Pb3Zn3S2Te4 (P4mm)

Pb3Zn3S2Te4 was modelled from Pb3Cd3S2Te4 (P4mm; itself made from PbCdTe2 by substitution) by replacing Cd by Zn.

Method
Structure relaxed by r2SCAN in the program VASP. Relaxed separately: PBEsol (VASP).

Computing times, on virtual CPUs of a shared Intel Xeon server
Method | k-points | One run
r2SCAN (VASP) | 7×7×2 | 3.6 min on 4 CPUs
PBEsol (VASP) | 7×7×2 | 4.7 min on 1 CPU
HSE06 (VASP) | 4×4×1 | 6 min on 12 CPUs
HSEsol (VASP) | 4×4×1 | 5.9 min on 12 CPUs
One run is the wall time to compute the 12-atom cell from scratch, at fixed geometry with those k-points, plus any analysis of its bands, orbitals and charges, which differs between methods.

An atom moved by 0.9 Å as the cell relaxed, so its bonds may not be those that it was built with. A machine-learned potential finds that this structure, once disturbed, distorts and gains at least 132 meV per atom. The formation energy's elemental references include the S8 molecule. Optical values are for the mean permittivity over polarisations, from direct transitions, broadened by 0.1 eV or more, and lack excitons, local fields and phonons. They have a k-mesh of their own (10×10×4), which can leave them a few per cent off. Free electrons have Gaussian fillings of 0.2 eV here, and an assumed damping of 0.1 eV. In tests on known metals, the reflectance of orange or red light was typically 5 points off, but up to 30 in coloured ones such as copper and gold.

Properties
Property | Method and value
Formation energy (eV/atom) | r2SCAN gives −0.306, PBEsol gives −0.196
Volume per atom (Å³) | r2SCAN gives 28.49, PBEsol gives 27.39
Reflectance at 589 nm (%) | r2SCAN gives 44.9, PBEsol gives 50.2
Refractive index at 589 nm | r2SCAN gives 4.54, PBEsol gives 4.52

It has no band gap in r2SCAN.

Stability
At 0 K, the machine-learned potential PET-OMat-S finds it unstable, with imaginary vibration at the zone centre (down to 149i cm⁻¹).

Structure
The crystal is tetragonal (P4mm). Its primitive cell in JSON:
{"lattice_angstrom": [[4.1082, 0.0, 0.0], [0.0, 4.1082, 0.0], [0.0, 0.0, 20.2575]], "species": ["S", "S", "Zn", "Zn", "Zn", "Te", "Te", "Te", "Te", "Pb", "Pb", "Pb"], "fractional": [[0.0, 0.0, 0.8166], [0.5, 0.5, 0.6841], [0.0, 0.0, 0.9401], [0.0, 0.0, 0.3278], [0.0, 0.0, 0.6908], [0.0, 0.0, 0.1948], [0.5, 0.5, 0.9758], [0.0, 0.0, 0.5595], [0.5, 0.5, 0.353], [0.5, 0.5, 0.1361], [0.5, 0.5, 0.5077], [0.5, 0.5, 0.8137]]}